Relaxed structures: CaAg2Si2

In CaAg2Si2, every Ag atom was replaced by Co or Au. Each began in the structure of CaAg2Si2, and the atoms and the lattice relaxed within its symmetry.

CaAg2Si2 (I4/mmm), relaxed in LDA (GPAW):
{"group": "I4/mmm", "cell": {"a": 4.18, "c": 10.307}, "sites": [["Ag", "4d", 0, 0.5, 0.25], ["Ca", "2a", 0, 0, 0], ["Si", "4e", 0, 0, 0.3897]]}

CaAg2Si2 (I4/mmm), relaxed in rSCAN (VASP):
{"group": "I4/mmm", "cell": {"a": 4.25, "c": 10.536}, "sites": [["Ag", "4d", 0, 0.5, 0.25], ["Ca", "2a", 0, 0, 0], ["Si", "4e", 0, 0, 0.3921]]}

CaAg2Si2 (I4/mmm), relaxed in TM (VASP):
{"group": "I4/mmm", "cell": {"a": 4.199, "c": 10.525}, "sites": [["Ag", "4d", 0, 0.5, 0.25], ["Ca", "2a", 0, 0, 0], ["Si", "4e", 0, 0, 0.392]]}

CaAg2Si2 (I4/mmm), relaxed in HSEsol (our DFT code):
{"group": "I4/mmm", "cell": {"a": 4.228, "c": 10.422}, "sites": [["Ag", "4d", 0, 0.5, 0.25], ["Ca", "2a", 0, 0, 0], ["Si", "4e", 0, 0, 0.3912]]}

CaCo2Si2 (I4/mmm), relaxed in LDA (GPAW):
{"group": "I4/mmm", "cell": {"a": 3.818, "c": 9.733}, "sites": [["Ca", "2a", 0, 0, 0], ["Co", "4d", 0, 0.5, 0.25], ["Si", "4e", 0, 0, 0.3683]]}

CaCo2Si2 (I4/mmm), relaxed in rSCAN (VASP):
{"group": "I4/mmm", "cell": {"a": 3.866, "c": 9.866}, "sites": [["Ca", "2a", 0, 0, 0], ["Co", "4d", 0, 0.5, 0.25], ["Si", "4e", 0, 0, 0.3664]]}

CaCo2Si2 (I4/mmm), relaxed in TM (VASP):
{"group": "I4/mmm", "cell": {"a": 3.851, "c": 9.79}, "sites": [["Ca", "2a", 0, 0, 0], ["Co", "4d", 0, 0.5, 0.25], ["Si", "4e", 0, 0, 0.3691]]}

CaCo2Si2 (I4/mmm), relaxed in HSEsol (our DFT code):
{"group": "I4/mmm", "cell": {"a": 3.838, "c": 9.69}, "sites": [["Ca", "2a", 0, 0, 0], ["Co", "4d", 0, 0.5, 0.25], ["Si", "4e", 0, 0, 0.3638]]}

CaAu2Si2 (I4/mmm), relaxed in LDA (GPAW):
{"group": "I4/mmm", "cell": {"a": 4.286, "c": 9.905}, "sites": [["Au", "4d", 0, 0.5, 0.25], ["Ca", "2a", 0, 0, 0], ["Si", "4e", 0, 0, 0.3844]]}

CaAu2Si2 (I4/mmm), relaxed in rSCAN (VASP):
{"group": "I4/mmm", "cell": {"a": 4.333, "c": 10.051}, "sites": [["Au", "4d", 0, 0.5, 0.25], ["Ca", "2a", 0, 0, 0], ["Si", "4e", 0, 0, 0.3854]]}

CaAu2Si2 (I4/mmm), relaxed in TM (VASP):
{"group": "I4/mmm", "cell": {"a": 4.283, "c": 10.061}, "sites": [["Au", "4d", 0, 0.5, 0.25], ["Ca", "2a", 0, 0, 0], ["Si", "4e", 0, 0, 0.3859]]}

CaAu2Si2 (I4/mmm), relaxed in HSEsol (our DFT code):
{"group": "I4/mmm", "cell": {"a": 4.288, "c": 10.014}, "sites": [["Au", "4d", 0, 0.5, 0.25], ["Ca", "2a", 0, 0, 0], ["Si", "4e", 0, 0, 0.3857]]}

CaAu2Si2 (I4/mmm), relaxed in HSE06 (our DFT code):
{"group": "I4/mmm", "cell": {"a": 4.33, "c": 10.078}, "sites": [["Au", "4d", 0, 0.5, 0.25], ["Ca", "2a", 0, 0, 0], ["Si", "4e", 0, 0, 0.386]]}

CaCo2Si2 (I4/mmm), held on the lattice of CaAg2Si2, spin-polarized, relaxed in r2SCAN (our DFT code):
{"group": "I4/mmm", "cell": {"a": 4.252, "c": 10.539}, "sites": [["Ca", "2a", 0, 0, 0], ["Co", "4d", 0, 0.5, 0.25], ["Si", "4e", 0, 0, 0.335]]}

CaCo2Si2 (I4/mmm), held on the lattice of CaAg2Si2, spin-polarized, relaxed in PBEsol (our DFT code):
{"group": "I4/mmm", "cell": {"a": 4.217, "c": 10.419}, "sites": [["Ca", "2a", 0, 0, 0], ["Co", "4d", 0, 0.5, 0.25], ["Si", "4e", 0, 0, 0.3427]]}

CaCo2Si2 (I4/mmm), held on the lattice of CaAg2Si2, spin-polarized, relaxed in LDA (GPAW):
{"group": "I4/mmm", "cell": {"a": 4.18, "c": 10.307}, "sites": [["Ca", "2a", 0, 0, 0], ["Co", "4d", 0, 0.5, 0.25], ["Si", "4e", 0, 0, 0.3444]]}

CaCo2Si2 (I4/mmm), held on the lattice of CaAg2Si2, spin-polarized, relaxed in rSCAN (VASP):
{"group": "I4/mmm", "cell": {"a": 4.25, "c": 10.536}, "sites": [["Ca", "2a", 0, 0, 0], ["Co", "4d", 0, 0.5, 0.25], ["Si", "4e", 0, 0, 0.3349]]}

CaCo2Si2 (I4/mmm), held on the lattice of CaAg2Si2, spin-polarized, relaxed in TM (VASP):
{"group": "I4/mmm", "cell": {"a": 4.199, "c": 10.524}, "sites": [["Ca", "2a", 0, 0, 0], ["Co", "4d", 0, 0.5, 0.25], ["Si", "4e", 0, 0, 0.3427]]}

CaCo2Si2 (I4/mmm), held on the lattice of CaAg2Si2, spin-polarized, relaxed in HSEsol (our DFT code):
{"group": "I4/mmm", "cell": {"a": 4.227, "c": 10.422}, "sites": [["Ca", "2a", 0, 0, 0], ["Co", "4d", 0, 0.5, 0.25], ["Si", "4e", 0, 0, 0.327]]}

CaCo2Si2 (I4/mmm), held on the lattice of CaAg2Si2, spin-polarized, relaxed in HSE06 (our DFT code) (doubtful):
{"group": "I4/mmm", "cell": {"a": 4.275, "c": 10.522}, "sites": [["Ca", "2a", 0, 0, 0], ["Co", "4d", 0, 0.5, 0.25], ["Si", "4e", 0, 0, 0.3532]]}
